Orthorhombic AgCuAl2 from first principles

This crystal was built from IrCuAl2 (Cmme) by replacing Ir by Ag.

Structure relaxed by r2SCAN in our DFT code. Relaxed separately: PBEsol (our DFT code) and the machine-learned potential PET-MAD-S 1.6.

Computing times, on virtual CPUs of a shared AMD EPYC server
Method | k-points | One run
r2SCAN (our DFT code) | 9×9×7 | 70 s on 1 CPU
PBEsol (our DFT code) | 9×9×7 | 34 s on 1 CPU
MS1 (VASP) | 9×9×7 | not given
r2SCAN+SOC (our DFT code) | 9×9×7 | 2 min on 2 CPUs
HSE06 (our DFT code) | 7×7×6 | 74 s on 4 CPUs
PET-MAD-S 1.6 | n/a | under 1 s on 1 CPU
One run is the wall time to compute the 8-atom cell from scratch, at fixed geometry with those k-points, plus any analysis of its bands, orbitals and charges, which differs between methods.

The resistivity is only the part that phonons cause in a perfect, ordered crystal, by the Boltzmann equation with harmonic phonons and no thermal expansion. In tests, half of 74 compounds measured 1.1 to 2 times r2SCAN's value, or 1.2 to 2.1 times PBEsol's, in part from their defects. A quarter measured more, carbides often several times as much, and a few about a third less than was computed. The mean over directions is the inverse of the mean conductivity, and is near a polycrystal's value. The density of states is a broadened average over interpolated bands, and can be 20% or more from the value at the Fermi level itself.

Orthorhombic, Cmme (No. 67), with a = 5.721 Å, b = 7.733 Å, c = 5.362 Å
Al 4b (1/4, 0, 1/2), 4g (0, 1/4, 0.224)
Cu 4a (1/4, 0, 0)
Ag 4g (0, 1/4, 0.741)

Property | r2SCAN | PBEsol | PET-MAD-S 1.6
Formation energy (eV/atom) | −0.026 | −0.068 | −0.039
Volume per atom (Å³) | 14.83 | 14.71 | 14.86
Resistivity from phonons at 300 K (mean over directions), in μΩ cm | 10.1 | 9.7 | n/a
Bulk modulus (GPa) | n/a | 112 | 100
Density of states at E_F (states/eV per atom) | 0.27 | 0.30 | n/a
Highest phonon at Γ (cm⁻¹) | n/a | 316 | 311

It has no band gap in r2SCAN. It has none in HSE06 either.

At 0 K, r2SCAN finds no imaginary vibration in a supercell of 144 atoms.